Relaxed structures: Al4PtNi

In Al4PtNi, a fraction x of the Pt atoms was replaced by Co. Every composition used one cell of 12 atoms with 2 of these sites, and the atoms and the lattice relaxed.

Al4PtNi (P2/m), relaxed in r2SCAN (our DFT code):
{"group": "P2/m", "cell": {"a": 3.932, "b": 3.921, "c": 5.818, "beta": 109.7}, "sites": [["Al", "2m", 0.3433, 0, 0.6863], ["Al", "2n", 0.1539, 0.5, 0.3082], ["Ni", "1a", 0, 0, 0], ["Pt", "1e", 0.5, 0.5, 0]]}

Al4PtNi (P2/m), relaxed in PBEsol (our DFT code):
{"group": "P2/m", "cell": {"a": 3.933, "b": 3.927, "c": 5.817, "beta": 109.72}, "sites": [["Al", "2m", 0.3441, 0, 0.6879], ["Al", "2n", 0.1534, 0.5, 0.307], ["Ni", "1a", 0, 0, 0], ["Pt", "1e", 0.5, 0.5, 0]]}

Al4PtNi (P2/m), relaxed in LDA (VASP):
{"group": "P2/m", "cell": {"a": 3.912, "b": 3.9, "c": 5.777, "beta": 109.68}, "sites": [["Al", "2m", 0.3443, 0, 0.688], ["Al", "2n", 0.1528, 0.5, 0.3065], ["Ni", "1a", 0, 0, 0], ["Pt", "1e", 0.5, 0.5, 0]]}

Al4PtNi (P2/m), relaxed in r2SCAN-L (VASP):
{"group": "P2/m", "cell": {"a": 3.923, "b": 3.905, "c": 5.846, "beta": 109.58}, "sites": [["Al", "2m", 0.3424, 0, 0.6834], ["Al", "2n", 0.1551, 0.5, 0.3115], ["Ni", "1a", 0, 0, 0], ["Pt", "1e", 0.5, 0.5, 0]]}

Al8CoPtNi2 (C2/m), relaxed in PBEsol (our DFT code):
{"group": "C2/m", "cell": {"a": 7.946, "b": 7.946, "c": 5.526, "beta": 110.77}, "sites": [["Al", "4i", 0.1693, 0, 0.7057], ["Al", "4i", 0.1825, 0.5, 0.6978], ["Al", "8j", 0.0752, 0.2429, 0.3021], ["Co", "2a", 0, 0, 0], ["Ni", "4e", 0.25, 0.25, 0], ["Pt", "2b", 0, 0.5, 0]]}

Al8CoPtNi2 (C2/m), relaxed in LDA (VASP):
{"group": "C2/m", "cell": {"a": 7.901, "b": 7.9, "c": 5.478, "beta": 110.82}, "sites": [["Al", "4i", 0.1691, 0, 0.7067], ["Al", "4i", 0.1832, 0.5, 0.6986], ["Al", "8j", 0.075, 0.2425, 0.3014], ["Co", "2a", 0, 0, 0], ["Ni", "4e", 0.25, 0.25, 0], ["Pt", "2b", 0, 0.5, 0]]}

Al8CoPtNi2 (C2/m), relaxed in r2SCAN-L (VASP):
{"group": "C2/m", "cell": {"a": 7.875, "b": 7.876, "c": 5.582, "beta": 110.54}, "sites": [["Al", "4i", 0.1675, 0.5, 0.7006], ["Al", "4i", 0.1803, 0, 0.6927], ["Al", "8j", 0.077, 0.257, 0.3069], ["Co", "2b", 0, 0.5, 0], ["Ni", "4e", 0.25, 0.25, 0], ["Pt", "2a", 0, 0, 0]]}

Al8CoPtNi2 (C2/m), relaxed in HSE06 (our DFT code):
{"group": "C2/m", "cell": {"a": 7.964, "b": 7.957, "c": 5.515, "beta": 111.03}, "sites": [["Al", "4i", 0.1688, 0, 0.7072], ["Al", "4i", 0.1825, 0.5, 0.6984], ["Al", "8j", 0.0754, 0.2426, 0.3015], ["Co", "2a", 0, 0, 0], ["Ni", "4e", 0.25, 0.25, 0], ["Pt", "2b", 0, 0.5, 0]]}

Al4CoNi (P2/m), relaxed in r2SCAN (our DFT code):
{"group": "P2/m", "cell": {"a": 4.305, "b": 4.308, "c": 4.652, "beta": 117.54}, "sites": [["Al", "2m", 0.3469, 0, 0.6942], ["Al", "2n", 0.1556, 0.5, 0.3113], ["Co", "1e", 0.5, 0.5, 0], ["Ni", "1a", 0, 0, 0]]}

Al4CoNi (P2/m), relaxed in PBEsol (our DFT code):
{"group": "P2/m", "cell": {"a": 4.318, "b": 4.323, "c": 4.641, "beta": 117.7}, "sites": [["Al", "2m", 0.3468, 0, 0.694], ["Al", "2n", 0.1557, 0.5, 0.3114], ["Co", "1e", 0.5, 0.5, 0], ["Ni", "1a", 0, 0, 0]]}

Al4CoNi (P2/m), relaxed in LDA (VASP):
{"group": "P2/m", "cell": {"a": 4.277, "b": 4.281, "c": 4.613, "beta": 117.6}, "sites": [["Al", "2m", 0.3473, 0, 0.6949], ["Al", "2n", 0.1552, 0.5, 0.3105], ["Co", "1e", 0.5, 0.5, 0], ["Ni", "1a", 0, 0, 0]]}

Al4CoNi (P2/m), relaxed in r2SCAN-L (VASP):
{"group": "P2/m", "cell": {"a": 4.314, "b": 4.319, "c": 4.629, "beta": 117.76}, "sites": [["Al", "2m", 0.346, 0, 0.6924], ["Al", "2n", 0.1565, 0.5, 0.3134], ["Co", "1e", 0.5, 0.5, 0], ["Ni", "1a", 0, 0, 0]]}

Al4CoNi (P2/m), relaxed in HSE06 (our DFT code):
{"group": "P2/m", "cell": {"a": 4.31, "b": 4.311, "c": 4.639, "beta": 117.65}, "sites": [["Al", "2m", 0.3477, 0, 0.6958], ["Al", "2n", 0.1553, 0.5, 0.3105], ["Co", "1e", 0.5, 0.5, 0], ["Ni", "1a", 0, 0, 0]]}
